Tetragonal YGaV2O8 from first principles

YGaV2O8 was derived from ScVO4 (I41/a) by replacing 50% of the Sc by Y in an ordered pattern, then replacing Sc by Ga.

The geometry is from r2SCAN (our DFT code, 500 eV cutoff) under symmetry constraints. Single-point runs followed with the hybrid HSE06 (VASP). Values from PBEsol (our DFT code) and the machine-learned potential SevenNet-0 follow a separate relaxation.

Computing times, on virtual CPUs of a shared AMD EPYC server
Method | k-points | One run
r2SCAN (our DFT code) | 5×5×5 | 36 s on 1 CPU
PBEsol (our DFT code) | 5×5×5 | 24 s on 1 CPU
r2SCAN+D3(BJ)-ATM (our DFT code) | 5×5×5 | 20 s on 1 CPU
TASK (VASP) | 5×5×5 | not given
HSEsol (VASP) | 3×3×3 | not given
HSE06 (VASP) | 3×3×3 | not given
SevenNet-0 | n/a | under 1 s on 1 CPU
One run is the wall time to compute the 12-atom cell from scratch, at fixed geometry with those k-points, plus any analysis of its bands, orbitals and charges, which differs between methods.

A machine-learned potential finds that this structure, once disturbed, distorts and gains at least 33 meV per atom.

Property | r2SCAN | HSE06 | PBEsol | SevenNet-0
Band gap (eV) | 2.26 | 3.38 | 1.87 | n/a
Formation energy (eV/atom) | −2.657 | n/a | −2.493 | n/a
Volume per atom (Å³) | 10.79 | n/a | 10.66 | 11.26
Harmonic-mean hole mass (m_e) | 1.83 | n/a | 1.74 | n/a
Mean electronic permittivity | 5.36 | n/a | 6.01 | n/a
Highest TO phonon at Γ (cm⁻¹) | 857 | n/a | 834 | 797

In r2SCAN the gap is nearly direct; the valence edge is mainly O p; the conduction edge is mainly V d.

At 0 K, r2SCAN finds it unstable, with imaginary vibration at the zone centre (down to 84i cm⁻¹).

data_YGaV2O8
_symmetry_space_group_name_H-M 'I-4'
_symmetry_Int_Tables_number 82
_cell_length_a 4.815
_cell_length_b 4.815
_cell_length_c 11.166
_cell_angle_alpha 90
_cell_angle_beta 90
_cell_angle_gamma 90
loop_
_atom_site_label
_atom_site_fract_x
_atom_site_fract_y
_atom_site_fract_z
O1 0.2316 0.3183 0.0707
O2 0.3368 0.2494 0.3334
Y1 0 0.5 0.25
Ga1 0 0 0
V1 0.5 0 0.25
V2 0 0 0.5

Y has 8 O at 2.23 to 2.45 Å; V has 4 O at 1.71 to 1.75 Å; Ga has 8 O at 2.05 to 2.35 Å.